Relaxed structures: Sc3Zr

In Sc3Zr, every Sc atom was replaced by Mg, Ti or Hf. Each began in the structure of Sc3Zr, and the atoms and the lattice relaxed within its symmetry.

Sc3Zr (Cmmm), relaxed in PBEsol (our DFT code):
{"group": "Cmmm", "cell": {"a": 6.37, "b": 9.052, "c": 3.176}, "sites": [["Sc", "2a", 0, 0, 0], ["Sc", "4f", 0.25, 0.25, 0.5], ["Zr", "2b", 0, 0.5, 0]]}

Sc3Zr (Cmmm), relaxed in BLYP (VASP):
{"group": "Cmmm", "cell": {"a": 6.509, "b": 9.239, "c": 3.245}, "sites": [["Sc", "2a", 0, 0, 0], ["Sc", "4f", 0.25, 0.25, 0.5], ["Zr", "2b", 0, 0.5, 0]]}

Mg3Zr (Cmmm), relaxed in r2SCAN (our DFT code):
{"group": "Cmmm", "cell": {"a": 6.262, "b": 9.77, "c": 2.917}, "sites": [["Mg", "2a", 0, 0, 0], ["Mg", "4f", 0.25, 0.25, 0.5], ["Zr", "2b", 0, 0.5, 0]]}

Mg3Zr (Cmmm), relaxed in PBEsol (our DFT code):
{"group": "Cmmm", "cell": {"a": 6.229, "b": 9.667, "c": 2.903}, "sites": [["Mg", "2a", 0, 0, 0], ["Mg", "4f", 0.25, 0.25, 0.5], ["Zr", "2b", 0, 0.5, 0]]}

Mg3Zr (Cmmm), relaxed in BLYP (VASP):
{"group": "Cmmm", "cell": {"a": 6.383, "b": 9.681, "c": 2.979}, "sites": [["Mg", "2a", 0, 0, 0], ["Mg", "4f", 0.25, 0.25, 0.5], ["Zr", "2b", 0, 0.5, 0]]}

Ti3Zr (Cmmm), relaxed in r2SCAN (our DFT code):
{"group": "Cmmm", "cell": {"a": 5.978, "b": 8.406, "c": 3.006}, "sites": [["Ti", "2a", 0, 0, 0], ["Ti", "4f", 0.25, 0.25, 0.5], ["Zr", "2b", 0, 0.5, 0]]}

Ti3Zr (Cmmm), relaxed in PBEsol (our DFT code):
{"group": "Cmmm", "cell": {"a": 5.897, "b": 8.287, "c": 2.965}, "sites": [["Ti", "2a", 0, 0, 0], ["Ti", "4f", 0.25, 0.25, 0.5], ["Zr", "2b", 0, 0.5, 0]]}

Ti3Zr (Cmmm), relaxed in BLYP (VASP):
{"group": "Cmmm", "cell": {"a": 6.031, "b": 8.476, "c": 3.037}, "sites": [["Ti", "2a", 0, 0, 0], ["Ti", "4f", 0.25, 0.25, 0.5], ["Zr", "2b", 0, 0.5, 0]]}

Hf3Zr (Cmmm), relaxed in PBEsol (our DFT code):
{"group": "Cmmm", "cell": {"a": 6.258, "b": 8.881, "c": 3.126}, "sites": [["Hf", "2a", 0, 0, 0], ["Hf", "4f", 0.25, 0.25, 0.5], ["Zr", "2b", 0, 0.5, 0]]}

Hf3Zr (Cmmm), relaxed in BLYP (VASP):
{"group": "Cmmm", "cell": {"a": 6.41, "b": 9.094, "c": 3.203}, "sites": [["Hf", "2a", 0, 0, 0], ["Hf", "4f", 0.25, 0.25, 0.5], ["Zr", "2b", 0, 0.5, 0]]}

Ti3Zr (Cmmm), held on the lattice of Sc3Zr, spin-polarized, relaxed in r2SCAN (our DFT code) (doubtful):
{"group": "Cmmm", "cell": {"a": 6.486, "b": 9.25, "c": 3.229}, "sites": [["Ti", "2a", 0, 0, 0], ["Ti", "4f", 0.25, 0.25, 0.5], ["Zr", "2b", 0, 0.5, 0]]}

Ti3Zr (Cmmm), held on the lattice of Sc3Zr, spin-polarized, relaxed in PBEsol (our DFT code):
{"group": "Cmmm", "cell": {"a": 6.37, "b": 9.052, "c": 3.176}, "sites": [["Ti", "2a", 0, 0, 0], ["Ti", "4f", 0.25, 0.25, 0.5], ["Zr", "2b", 0, 0.5, 0]]}

Ti3Zr (Cmmm), held on the lattice of Sc3Zr, spin-polarized, relaxed in BLYP (VASP):
{"group": "Cmmm", "cell": {"a": 6.509, "b": 9.239, "c": 3.245}, "sites": [["Ti", "2a", 0, 0, 0], ["Ti", "4f", 0.25, 0.25, 0.5], ["Zr", "2b", 0, 0.5, 0]]}
